Relaxed structures: HfCoNiSi2

One point defect at a time was put into HfCoNiSi2: Si vacancy (next to 1 Co, 3 Ni and 1 Si); Ni vacancy; Co-on-Hf antisite. The perfect cell has 30 atoms. Its lattice was held, and the atoms relaxed.

A neutral Si vacancy (next to 1 Co, 3 Ni and 1 Si) in HfCoNiSi2 (C2/m), 30-atom cell, relaxed in PBEsol:
29
Lattice="2.6639 0 -6.8834 -5.1517 -5.5346 -0.0187 -5.1517 5.5346 -0.0187" pbc="T T T"
Si -1.727 0 -6.593
Si -1.385 -3.724 -6.492
Si -1.385 3.724 -6.492
Ni -0.3 -1.795 -6.058
Ni -5.247 0 -6.09
Ni -0.3 1.795 -6.058
Hf -8.238 0 -5.159
Hf -3.144 -1.894 -5.134
Hf -3.144 1.894 -5.134
Co -0.953 0 -4.38
Co -6.038 -1.859 -4.333
Co -6.038 1.859 -4.333
Si -4.902 -3.725 -3.882
Si -4.915 0 -3.87
Si -4.902 3.725 -3.882
Si -2.717 -3.723 -3.016
Si -2.73 0 -3.049
Si -2.717 3.723 -3.016
Co -1.587 -1.851 -2.588
Co -1.587 1.851 -2.588
Co -6.68 0 -2.513
Hf -4.506 -1.873 -1.784
Hf -4.506 1.873 -1.784
Hf 0.643 0 -1.735
Ni -7.308 -1.779 -0.849
Ni -2.328 0 -0.846
Ni -7.308 1.779 -0.849
Si -6.217 -3.696 -0.429
Si -6.217 3.696 -0.429

A neutral Ni vacancy in HfCoNiSi2 (C2/m), 30-atom cell, relaxed in PBEsol:
29
Lattice="2.6639 0 -6.8834 -5.1517 -5.5346 -0.0187 -5.1517 5.5346 -0.0187" pbc="T T T"
Si -1.257 0 -6.584
Si -1.489 -3.708 -6.501
Si -1.489 3.708 -6.501
Ni -5.374 0 -6.058
Ni -0.257 -1.895 -6.008
Ni -0.257 1.895 -6.008
Hf -3.088 -1.819 -5.15
Hf -8.305 0 -5.176
Hf -3.088 1.819 -5.15
Co -6.047 -1.793 -4.344
Co -0.92 0 -4.318
Co -6.047 1.793 -4.344
Si -4.904 -3.67 -3.882
Si -4.904 3.67 -3.882
Si -4.838 0 -3.84
Si -2.729 -3.704 -3.053
Si -2.729 3.704 -3.053
Si -2.659 0 -2.807
Co -1.569 -1.887 -2.63
Co -6.726 0 -2.589
Co -1.569 1.887 -2.63
Hf -4.538 -1.87 -1.752
Hf 0.634 0 -1.771
Hf -4.538 1.87 -1.752
Ni -7.401 -1.862 -0.873
Ni -7.401 1.862 -0.873
Si -6.341 -3.874 -0.496
Si -6.341 3.874 -0.496
Si -6.163 0 -0.417

A neutral Co-on-Hf antisite in HfCoNiSi2 (C2/m), 30-atom cell, spin-polarized, relaxed in PBEsol:
30
Lattice="2.6639 0 -6.8834 -5.1517 -5.5346 -0.0187 -5.1517 5.5346 -0.0187" pbc="T T T"
Si -1.43 -3.702 -6.473
Si -1.43 3.702 -6.473
Si -1.455 0 -6.441
Ni -0.224 -1.851 -6.006
Ni -5.394 0 -6.003
Ni -0.224 1.851 -6.006
Hf -8.271 0 -5.173
Hf -3.158 -1.85 -5.11
Hf -3.158 1.85 -5.11
Co -6.072 -1.855 -4.317
Co -0.954 0 -4.304
Co -6.072 1.855 -4.317
Si -4.923 -3.716 -3.833
Si -4.917 0 -3.837
Si -4.923 3.716 -3.833
Si -2.742 -3.718 -3.017
Si -2.756 0 -3.012
Si -2.742 3.718 -3.017
Co -1.61 -1.858 -2.575
Co -6.705 0 -2.567
Co -1.61 1.858 -2.575
Co 0.949 0 -2.491
Hf -4.528 -1.848 -1.735
Hf -4.528 1.848 -1.735
Ni -7.399 -1.865 -0.855
Ni -7.399 1.865 -0.855
Ni -2.302 0 -0.83
Si -6.195 -3.737 -0.457
Si -6.195 3.737 -0.457
Si -6.226 0 -0.399
